Tetragonal TaRu4Ge3 from first principles

This crystal was derived from VRu4Ge3 (I4/mmm) by replacing V by Ta.

We optimised the atoms and lattice with plane-wave r2SCAN in VASP, keeping the symmetry. For comparison we relaxed it with the machine-learned potential PET-OMat-S and GAM (VASP).

Computing times, on virtual CPUs of a shared Intel Xeon server
Method | k-points | One run
r2SCAN (VASP) | 9×9×9 | not given
r2SCAN (GPAW) | 9×9×9 | 7.5 min on 8 CPUs
GAM (VASP) | 9×9×9 | not given
SCAN (VASP) | 9×9×9 | not given
RPA@PBEsol (VASP) | n/a | not given
PET-OMat-S | n/a | under 1 s on 1 CPU
PBEsol+DMFT (w2dynamics) | 10×10×10 | not given
One run is the wall time to compute the 8-atom cell from scratch, at fixed geometry with those k-points, plus any analysis of its bands, orbitals and charges, which differs between methods. The RPA's time for a cell covers about twenty starts of its program, on the primitive cell and several k-meshes, which count as one run. DMFT's k-points and times are for primitive cells, which can have fewer atoms, and one run covers its bands and all the iterations of its loop.

GAM is a nonseparable gradient functional of the Minnesota family, made for molecules, including those with transition metals. The density of states is a broadened average over interpolated bands, and can be 20% or more from the value at the Fermi level itself.

The crystal is tetragonal (I4/mmm). Its primitive cell in extended XYZ format, in Å:
8
Lattice="0 -4.3151 0 -4.3151 0 0 2.1575 -2.1575 -6.1278" pbc="T T T"
Ta 0 0 0
Ge -2.158 -2.158 0
Ge -2.158 -2.158 -3.054
Ge 0 -4.315 -3.074
Ru -2.158 -4.315 -4.577
Ru 0 -2.158 -1.551
Ru 0 -2.158 -4.577
Ru -2.158 -4.315 -1.551

At 0 K, PET-OMat-S finds no imaginary vibration in a supercell of 64 atoms. The RPA's numerical error is about 5 meV per atom in a crystal with a clear gap and 15 in one without (40 in a magnetic metal), or at times three times that, so it doesn't resolve smaller differences. In RPA@PBEsol (VASP), at the r2SCAN geometry and so with some strain energy, this crystal's formation energy from the elements is −0.297 eV/atom.

Property | r2SCAN | PET-OMat-S | GAM
Formation energy (eV/atom) | −0.285 | −0.272 | −0.531
Volume per atom (Å³) | 14.26 | 14.55 | 14.18
Bulk modulus (GPa) | n/a | 209 | n/a
Density of states at E_F (states/eV per atom) | 0.73 | n/a | 0.73

It has no band gap in r2SCAN, and the states at the Fermi level are mainly Ru d. Dynamical mean-field theory (PBEsol+DMFT in w2dynamics; U = 4.7 eV and J = 0.62 eV on Ru d) describes the paramagnet at 600 K. Such results depend on U and J. The paramagnet is a Fermi liquid. It has a mass enhancement of 1.2 and no large unscreened d moment.